Crystal record: Y2Cu2Te3S (Cm)

This crystal was modelled from YCuS2 (P3m1) by replacing 75% of the S by Te in an ordered pattern.

How was it computed?
Our DFT code relaxed the cell in PBEsol, with our DFT code's soft PAW datasets, plane waves to 420 eV, Gaussian smearing of 0.02 eV. A copy was also relaxed with the hybrid HSE06 (our DFT code) and the machine-learned potential PET-MAD-S 1.6.

Computing times, on virtual CPUs of a shared AMD EPYC server
Method | k-points | One run
PBEsol (our DFT code) | 6×6×6 | 83 s on 1 CPU
r2SCAN (our DFT code) | 6×6×6 | 1.7 min on 1 CPU
HSE06 (our DFT code) | 4×4×4 | 95 s on 2 CPUs
HSE06 (VASP) | 4×4×4 | not given
PET-MAD-S 1.6 | n/a | under 1 s on 1 CPU
One run is the wall time to compute the 8-atom cell from scratch, at fixed geometry with those k-points, plus any analysis of its bands, orbitals and charges, which differs between methods. Semilocal runs correct the energies, forces and stresses of HSE06 (our DFT code) for a coarse k-mesh, and a single run's time leaves them out.

Spin-orbit coupling is left out of the properties listed below, though the crystal holds Te. The formation energy's elemental references include the S8 molecule. The HSE06 k-mesh is coarse, which can put its gap about 0.05 eV off.

What does the calculation predict?
Band gap (eV): PBEsol gives 0.28, HSE06 gives 1.27
Formation energy (eV/atom): PBEsol gives −0.983, HSE06 gives −1.204, PET-MAD-S 1.6 gives −1.170
Volume per atom (Å³): PBEsol gives 24.60, HSE06 gives 26.07, PET-MAD-S 1.6 gives 25.69
Bulk modulus (GPa): PBEsol gives 63, PET-MAD-S 1.6 gives 57
Harmonic-mean hole mass (m_e): HSE06 gives 0.27

The PBEsol gap is so narrow that the bands may be crossed or inverted. Local-orbital BLYP in the program SIESTA disagrees on the volume per atom, giving 28.22 Å³.

What is known of its stability?
At 0 K, PBEsol finds no imaginary vibration at the zone centre. Its PBEsol energy of mixing from YCuS2 and YCuTe2 in the P3m1 structure is +39 meV/atom.

Where are the atoms?
The crystal is monoclinic, Cm (No. 8), with a = 15.176 Å, b = 4.110 Å, c = 7.150 Å, β = 118.1°. Its sites are Te 2a (0.3775, 0, 0.041), 2a (0.8775, 0, 0.552), 2a (0.6539, 0, 0.988); S 2a (0.1291, 0, 0.459); Cu 2a (0.1847, 0, 0.812), 2a (0.6837, 0, 0.383); Y 2a (0.0133, 0, 0.022), 2a (0.5099, 0, 0.506).